Computed properties of Lu3ScC2F4 (Cm)

Lu3ScC2F4 was built from Y2CF2 (P-3m1) by replacing Y by Bi, then replacing Bi by Sc, then replacing 75% of the Sc by Lu in an ordered pattern.

We optimised the atoms and lattice with plane-wave HSE06, keeping the symmetry. For comparison we relaxed it with r2SCAN and the machine-learned potential PET-MAD-S 1.6+D3(BJ).

Computing times, on virtual CPUs of a shared AMD EPYC server
Method | k-points | One run
HSE06 | 5×5×5 | 2.6 min on 2 CPUs
r2SCAN | 8×8×8 | 4.2 min on 1 CPU
r2SCAN+SOC | 8×8×8 | 8.3 min on 12 CPUs
RS-DDH | 4×4×4 | 70 s on 2 CPUs
PET-MAD-S 1.6+D3(BJ) | n/a | under 1 s on 1 CPU
One run is the wall time to compute the 10-atom cell from scratch, at fixed geometry with those k-points, plus any analysis of its bands, orbitals and charges, which differs between methods. One run of RS-DDH leaves out the run for its permittivity. Semilocal runs correct the energies, forces and stresses of HSE06 for a coarse k-mesh, and a single run's time leaves them out.

The formation energy's elemental references include diamond-cubic C. The HSE06 k-mesh is coarse, which can put its gap about 0.05 eV off.

Band gap (eV): HSE06 gives 1.97, r2SCAN gives 1.39
Formation energy (eV/atom): HSE06 gives −2.567, r2SCAN gives −2.704, PET-MAD-S 1.6+D3(BJ) gives −2.728
Volume per atom (Å³): HSE06 gives 13.61, r2SCAN gives 13.28, PET-MAD-S 1.6+D3(BJ) gives 13.16
Bulk modulus (GPa): HSE06 gives 90, r2SCAN gives 121, PET-MAD-S 1.6+D3(BJ) gives 115

In HSE06 the gap is nearly direct in this ordered cell.

At 0 K, PBEsol in a DFT program finds no imaginary vibration at the zone centre. Its HSE06 energy of mixing from Sc2CF2 and Lu2CF2 in the P-3m1 structure is +14 meV/atom.

{"space_group": "Cm (No. 8)", "abc_angstrom": [14.247, 3.49, 6.041], "angles": [90, 114.96, 90], "sites": [["C", "2a", 0.0032, 0, 0.998], ["C", "2a", 0.5013, 0, 0.506], ["F", "2a", 0.3168, 0, 0.9875], ["F", "2a", 0.8069, 0, 0.47], ["F", "2a", 0.6827, 0, 0.9992], ["F", "2a", 0.1857, 0, 0.5366], ["Sc", "2a", 0.095, 0, 0.7627], ["Lu", "2a", 0.6072, 0, 0.2714], ["Lu", "2a", 0.9014, 0, 0.2341], ["Lu", "2a", 0.4, 0, 0.7345]]}